Relaxed structures: TaV2

Biaxial strain was applied to TaV2 in the (111) plane. Positive strain is tensile. The atoms and the rest of the lattice relaxed, so that the only stress is the imposed one.

TaV2 (Fd-3m), relaxed in r2SCAN+D3(BJ)-ATM (our DFT code):
{"group": "Fd-3m", "origin": 2, "cell": {"a": 7.079}, "sites": [["Ta", "8b", 0.125, 0.125, 0.625], ["V", "16c", 0, 0, 0]]}

TaV2 (Fd-3m), relaxed in SCAN+rVV10 (VASP):
{"group": "Fd-3m", "origin": 2, "cell": {"a": 7.064}, "sites": [["Ta", "8b", 0.125, 0.125, 0.625], ["V", "16c", 0, 0, 0]]}

TaV2 (Fd-3m), -1.6% biaxial strain in the (111) plane, relaxed in r2SCAN (our DFT code):
{"group": "R-3m", "cell": {"a": 4.941, "c": 12.57}, "sites": [["Ta", "6c", 0, 0, 0.3751], ["V", "3a", 0, 0, 0], ["V", "9d", 0, 0.5, 0.5]]}

TaV2 (Fd-3m), -1.6% biaxial strain in the (111) plane, relaxed in PBEsol (our DFT code):
{"group": "R-3m", "cell": {"a": 4.906, "c": 12.481}, "sites": [["Ta", "6c", 0, 0, 0.1249], ["V", "3b", 0, 0, 0.5], ["V", "9e", 0, 0.5, 0]]}

TaV2 (Fd-3m), -1.6% biaxial strain in the (111) plane, relaxed in r2SCAN+D3(BJ)-ATM (our DFT code):
{"group": "R-3m", "cell": {"a": 4.925, "c": 12.526}, "sites": [["Ta", "6c", 0, 0, 0.1249], ["V", "3b", 0, 0, 0.5], ["V", "9e", 0, 0.5, 0]]}

TaV2 (Fd-3m), -1.6% biaxial strain in the (111) plane, relaxed in SCAN+rVV10 (VASP):
{"group": "R-3m", "cell": {"a": 4.915, "c": 12.489}, "sites": [["Ta", "6c", 0, 0, 0.125], ["V", "3b", 0, 0, 0.5], ["V", "9e", 0, 0.5, 0]]}

TaV2 (Fd-3m), -1.6% biaxial strain in the (111) plane, relaxed in HSE06 (our DFT code):
{"group": "R-3m", "cell": {"a": 4.923, "c": 12.543}, "sites": [["Ta", "6c", 0, 0, 0.1248], ["V", "3b", 0, 0, 0.5], ["V", "9e", 0, 0.5, 0]]}

TaV2 (Fd-3m), -1.6% biaxial strain in the (111) plane, relaxed in HISS (our DFT code):
{"group": "R-3m", "cell": {"a": 4.907, "c": 12.514}, "sites": [["Ta", "6c", 0, 0, 0.1249], ["V", "3b", 0, 0, 0.5], ["V", "9e", 0, 0.5, 0]]}

TaV2 (Fd-3m), -0.8% biaxial strain in the (111) plane, relaxed in r2SCAN (our DFT code):
{"group": "R-3m", "cell": {"a": 4.981, "c": 12.448}, "sites": [["Ta", "6c", 0, 0, 0.1249], ["V", "3b", 0, 0, 0.5], ["V", "9e", 0, 0.5, 0]]}

TaV2 (Fd-3m), -0.8% biaxial strain in the (111) plane, relaxed in PBEsol (our DFT code):
{"group": "R-3m", "cell": {"a": 4.946, "c": 12.356}, "sites": [["Ta", "6c", 0, 0, 0.3751], ["V", "3a", 0, 0, 0], ["V", "9d", 0, 0.5, 0.5]]}

TaV2 (Fd-3m), -0.8% biaxial strain in the (111) plane, relaxed in r2SCAN+D3(BJ)-ATM (our DFT code):
{"group": "R-3m", "cell": {"a": 4.965, "c": 12.405}, "sites": [["Ta", "6c", 0, 0, 0.1249], ["V", "3b", 0, 0, 0.5], ["V", "9e", 0, 0.5, 0]]}

TaV2 (Fd-3m), -0.8% biaxial strain in the (111) plane, relaxed in SCAN+rVV10 (VASP):
{"group": "R-3m", "cell": {"a": 4.955, "c": 12.385}, "sites": [["Ta", "6c", 0, 0, 0.125], ["V", "3b", 0, 0, 0.5], ["V", "9e", 0, 0.5, 0]]}

TaV2 (Fd-3m), -0.8% biaxial strain in the (111) plane, relaxed in HSE06 (our DFT code):
{"group": "R-3m", "cell": {"a": 4.963, "c": 12.421}, "sites": [["Ta", "6c", 0, 0, 0.1249], ["V", "3b", 0, 0, 0.5], ["V", "9e", 0, 0.5, 0]]}

TaV2 (Fd-3m), -0.8% biaxial strain in the (111) plane, relaxed in HISS (our DFT code):
{"group": "R-3m", "cell": {"a": 4.947, "c": 12.381}, "sites": [["Ta", "6c", 0, 0, 0.1249], ["V", "3b", 0, 0, 0.5], ["V", "9e", 0, 0.5, 0]]}

TaV2 (Fd-3m), +0.8% biaxial strain in the (111) plane, relaxed in r2SCAN (our DFT code):
{"group": "R-3m", "cell": {"a": 5.061, "c": 12.147}, "sites": [["Ta", "6c", 0, 0, 0.1252], ["V", "3b", 0, 0, 0.5], ["V", "9e", 0, 0.5, 0]]}

TaV2 (Fd-3m), +0.8% biaxial strain in the (111) plane, relaxed in PBEsol (our DFT code):
{"group": "R-3m", "cell": {"a": 5.025, "c": 12.073}, "sites": [["Ta", "6c", 0, 0, 0.1251], ["V", "3b", 0, 0, 0.5], ["V", "9e", 0, 0.5, 0]]}

TaV2 (Fd-3m), +0.8% biaxial strain in the (111) plane, relaxed in r2SCAN+D3(BJ)-ATM (our DFT code):
{"group": "R-3m", "cell": {"a": 5.045, "c": 12.116}, "sites": [["Ta", "6c", 0, 0, 0.1251], ["V", "3b", 0, 0, 0.5], ["V", "9e", 0, 0.5, 0]]}

TaV2 (Fd-3m), +0.8% biaxial strain in the (111) plane, relaxed in SCAN+rVV10 (VASP):
{"group": "R-3m", "cell": {"a": 5.035, "c": 12.07}, "sites": [["Ta", "6c", 0, 0, 0.1251], ["V", "3b", 0, 0, 0.5], ["V", "9e", 0, 0.5, 0]]}

TaV2 (Fd-3m), +0.8% biaxial strain in the (111) plane, relaxed in HSE06 (our DFT code):
{"group": "R-3m", "cell": {"a": 5.043, "c": 12.07}, "sites": [["Ta", "6c", 0, 0, 0.1253], ["V", "3b", 0, 0, 0.5], ["V", "9e", 0, 0.5, 0]]}

TaV2 (Fd-3m), +0.8% biaxial strain in the (111) plane, relaxed in HISS (our DFT code):
{"group": "R-3m", "cell": {"a": 5.027, "c": 12.031}, "sites": [["Ta", "6c", 0, 0, 0.3748], ["V", "3a", 0, 0, 0], ["V", "9d", 0, 0.5, 0.5]]}

TaV2 (Fd-3m), +1.6% biaxial strain in the (111) plane, relaxed in r2SCAN (our DFT code):
{"group": "R-3m", "cell": {"a": 5.101, "c": 12.023}, "sites": [["Ta", "6c", 0, 0, 0.3747], ["V", "3a", 0, 0, 0], ["V", "9d", 0, 0.5, 0.5]]}

TaV2 (Fd-3m), +1.6% biaxial strain in the (111) plane, relaxed in PBEsol (our DFT code):
{"group": "R-3m", "cell": {"a": 5.065, "c": 11.951}, "sites": [["Ta", "6c", 0, 0, 0.3747], ["V", "3a", 0, 0, 0], ["V", "9d", 0, 0.5, 0.5]]}

TaV2 (Fd-3m), +1.6% biaxial strain in the (111) plane, relaxed in LDA (GPAW):
{"group": "R-3m", "cell": {"a": 5.023, "c": 11.86}, "sites": [["Ta", "6c", 0, 0, 0.1252], ["V", "3b", 0, 0, 0.5], ["V", "9e", 0, 0.5, 0]]}

TaV2 (Fd-3m), +1.6% biaxial strain in the (111) plane, relaxed in r2SCAN+D3(BJ)-ATM (our DFT code):
{"group": "R-3m", "cell": {"a": 5.086, "c": 11.993}, "sites": [["Ta", "6c", 0, 0, 0.3747], ["V", "3a", 0, 0, 0], ["V", "9d", 0, 0.5, 0.5]]}

TaV2 (Fd-3m), +1.6% biaxial strain in the (111) plane, relaxed in SCAN+rVV10 (VASP):
{"group": "R-3m", "cell": {"a": 5.075, "c": 11.942}, "sites": [["Ta", "6c", 0, 0, 0.1252], ["V", "3b", 0, 0, 0.5], ["V", "9e", 0, 0.5, 0]]}

TaV2 (Fd-3m), +1.6% biaxial strain in the (111) plane, relaxed in HSE06 (our DFT code):
{"group": "R-3m", "cell": {"a": 5.083, "c": 11.949}, "sites": [["Ta", "6c", 0, 0, 0.1254], ["V", "3b", 0, 0, 0.5], ["V", "9e", 0, 0.5, 0]]}

TaV2 (Fd-3m), +1.6% biaxial strain in the (111) plane, relaxed in HISS (our DFT code):
{"group": "R-3m", "cell": {"a": 5.067, "c": 11.901}, "sites": [["Ta", "6c", 0, 0, 0.1254], ["V", "3b", 0, 0, 0.5], ["V", "9e", 0, 0.5, 0]]}

TaV2 (Fd-3m), +1.6% biaxial strain in the (111) plane, other dimensions held, relaxed in r2SCAN (our DFT code):
{"group": "R-3m", "cell": {"a": 5.101, "c": 12.299}, "sites": [["Ta", "6c", 0, 0, 0.1251], ["V", "3b", 0, 0, 0.5], ["V", "9e", 0, 0.5, 0]]}

TaV2 (Fd-3m), +1.6% biaxial strain in the (111) plane, other dimensions held, relaxed in PBEsol (our DFT code):
{"group": "R-3m", "cell": {"a": 5.065, "c": 12.212}, "sites": [["Ta", "6c", 0, 0, 0.3749], ["V", "3a", 0, 0, 0], ["V", "9d", 0, 0.5, 0.5]]}

TaV2 (Fd-3m), +1.6% biaxial strain in the (111) plane, other dimensions held, relaxed in r2SCAN+D3(BJ)-ATM (our DFT code):
{"group": "R-3m", "cell": {"a": 5.086, "c": 12.261}, "sites": [["Ta", "6c", 0, 0, 0.1251], ["V", "3b", 0, 0, 0.5], ["V", "9e", 0, 0.5, 0]]}

TaV2 (Fd-3m), +1.6% biaxial strain in the (111) plane, other dimensions held, relaxed in SCAN+rVV10 (VASP):
{"group": "R-3m", "cell": {"a": 5.075, "c": 12.235}, "sites": [["Ta", "6c", 0, 0, 0.1251], ["V", "3b", 0, 0, 0.5], ["V", "9e", 0, 0.5, 0]]}

TaV2 (Fd-3m), +1.6% biaxial strain in the (111) plane, other dimensions held, relaxed in HSE06 (our DFT code):
{"group": "R-3m", "cell": {"a": 5.083, "c": 12.254}, "sites": [["Ta", "6c", 0, 0, 0.1252], ["V", "3b", 0, 0, 0.5], ["V", "9e", 0, 0.5, 0]]}

TaV2 (Fd-3m), +1.6% biaxial strain in the (111) plane, other dimensions held, relaxed in HISS (our DFT code):
{"group": "R-3m", "cell": {"a": 5.067, "c": 12.216}, "sites": [["Ta", "6c", 0, 0, 0.1251], ["V", "3b", 0, 0, 0.5], ["V", "9e", 0, 0.5, 0]]}
